Crystal record: PrMn2C2 (Fddd)

The starting structure is that of CaRh2B2 (Fddd), with Ca replaced by Pr, Rh replaced by Mn, and B replaced by C.

VASP relaxed the atoms and the lattice in PBE, with PBE PAW potentials (C, Mn_pv, Pr_3), a 520 eV cutoff, Gaussian smearing of 0.1 eV and 6×6×6 k-points along the computed cell's own vectors. The spins are collinear and spin–orbit coupling is left out, so no moment has an orbital part. An atom's moment is the part within a sphere round it, so the atoms' moments needn't add up to the cell's. In a test, a search of spin orders like the one below ended with antiparallel spins for three in four known antiferromagnets, and with parallel ones for seven in eight ferromagnets.

Computing times, on virtual CPUs of a shared server
Method | k-points | Work | Runs | Total CPU time
PBE (VASP) | 6×6×6 | 1 cell of 10 atoms, relaxed | 5 | 2.3 h
A total includes any relaxation, mostly from another method's geometry, and further runs for band edges, spin states, other properties or references, whose cells and meshes can differ.

The 4f electrons of Pr are frozen in the core, as in Pr³⁺, so no computed moment includes theirs. By Hund's rules the free ion has 3.2 μB, from spin and orbit together, and a crystal's field can lower that. The PBE formation energy is against the pure elements, each relaxed by the same method, and has no fitted corrections. In a test on known compounds, such values lay typically 0.05 eV per atom from measured enthalpies, and over 0.18 in one case of ten. It doesn't show whether the crystal is stable against other compounds.

Property | Method and value
Net spin moment of the 10-atom cell, without the 4f electrons of Pr | PBE gives 1.36 μB
Formation energy | PBE gives −0.176 eV/atom
Volume | PBE gives 12.21 Å³ per atom

In PBE the state given has parallel spins, and no gap or one of under 0.1 eV. Its spins started with sizes of 4 μB on Mn. The crystal was first relaxed from a start with parallel spins, and two other patterns of signs were then tried at that geometry. The first state is the one given. The nearest other had antiparallel spins that cancel, and lay within 1 meV per atom of Mn of it, above or below. So small a difference leaves the true order open. The relaxation kept the symmetry of the atoms and their starting spins. Any distortions of under 0.02 Å were then averaged out.

The crystal is orthorhombic (Fddd). Its 10-atom cell in POSCAR format:
PrMn2C2
1.0
0 4.2856 4.62
3.0827 0 4.62
3.0827 4.2856 0
C Mn Pr
4 4 2
Direct
0.3179 0.6821 0.3179
0.5679 0.9321 0.5679
0.6821 0.3179 0.6821
0.9321 0.5679 0.9321
0.6344 0.6344 0.3656
0.8844 0.8844 0.6156
0.6156 0.6156 0.8844
0.3656 0.3656 0.6344
0 0 0
0.25 0.25 0.25

Spin moments in μB, without the 4f electrons of Pr, in the same order of atoms:
PBE: −0.03 −0.03 −0.03 −0.03 0.39 0.39 0.39 0.39 −0.03 −0.03